Relaxed structures: In2GeSiO7

Biaxial strain was applied to In2GeSiO7 in the (001) plane. Positive strain is tensile. Indices refer to the conventional cell of the ordered crystal (Cm). The atoms and the rest of the lattice relaxed, so that the only stress is the imposed one.

In2GeSiO7 (Cm), -2% biaxial strain in the (001) plane, relaxed in PBEsol (Quantum ESPRESSO):
{"group": "Cm", "cell": {"a": 6.449, "b": 8.572, "c": 4.921, "beta": 100.77}, "sites": [["Ge", "2a", 0.25, 0.5, 0.5909], ["In", "4b", 0.4961, 0.1955, 0.0009], ["O", "2a", 0.0192, 0, 0.5587], ["O", "2a", 0.1239, 0.5, 0.2417], ["O", "2a", 0.4227, 0, 0.6874], ["O", "4b", 0.2331, 0.1556, 0.2242], ["O", "4b", 0.2505, 0.3234, 0.7763], ["Si", "2a", 0.2247, 0, 0.4186]]}

In2GeSiO7 (Cm), -1% biaxial strain in the (001) plane, relaxed in PBEsol (Quantum ESPRESSO):
{"group": "Cm", "cell": {"a": 6.515, "b": 8.659, "c": 4.881, "beta": 101.36}, "sites": [["Ge", "2a", 0.2443, 0, 0.4074], ["In", "4b", 0.0037, 0.3056, 0.9996], ["O", "2a", 0.0808, 0.5, 0.3083], ["O", "2a", 0.3808, 0, 0.7552], ["O", "2a", 0.4813, 0.5, 0.4489], ["O", "4b", 0.2477, 0.174, 0.2204], ["O", "4b", 0.2673, 0.345, 0.7781], ["Si", "2a", 0.2753, 0.5, 0.5839]]}

In2GeSiO7 (Cm), +1% biaxial strain in the (001) plane, relaxed in PBEsol (Quantum ESPRESSO):
{"group": "Cm", "cell": {"a": 6.647, "b": 8.834, "c": 4.804, "beta": 102.55}, "sites": [["Ge", "2a", 0.2331, 0, 0.4035], ["In", "4b", 0.0029, 0.3077, 0.9999], ["O", "2a", 0.0886, 0.5, 0.3002], ["O", "2a", 0.3896, 0, 0.7475], ["O", "2a", 0.4839, 0.5, 0.4677], ["O", "4b", 0.2432, 0.169, 0.2127], ["O", "4b", 0.2683, 0.3462, 0.783], ["Si", "2a", 0.276, 0.5, 0.59]]}

In2GeSiO7 (Cm), +2% biaxial strain in the (001) plane, relaxed in PBEsol (Quantum ESPRESSO):
{"group": "Cm", "cell": {"a": 6.713, "b": 8.921, "c": 4.764, "beta": 103.1}, "sites": [["Ge", "2a", 0.2718, 0.5, 0.5987], ["In", "4b", 0.4976, 0.1914, 0.0003], ["O", "2a", 0.0145, 0, 0.5237], ["O", "2a", 0.1074, 0.5, 0.256], ["O", "2a", 0.4078, 0, 0.7028], ["O", "4b", 0.2309, 0.1531, 0.2145], ["O", "4b", 0.2593, 0.3331, 0.791], ["Si", "2a", 0.2229, 0, 0.4071]]}

In2GeSiO7 (Cm), +2% biaxial strain in the (001) plane, other dimensions held, relaxed in PBEsol (Quantum ESPRESSO):
{"group": "Cm", "cell": {"a": 6.712, "b": 8.921, "c": 4.847, "beta": 102.2}, "sites": [["Ge", "2a", 0.2695, 0.5, 0.5958], ["In", "4b", 0.4976, 0.1913, 0.0005], ["O", "2a", 0.0134, 0, 0.5209], ["O", "2a", 0.1081, 0.5, 0.2578], ["O", "2a", 0.4061, 0, 0.7009], ["O", "4b", 0.2321, 0.1531, 0.2159], ["O", "4b", 0.2596, 0.3337, 0.7918], ["Si", "2a", 0.2243, 0, 0.4082]]}
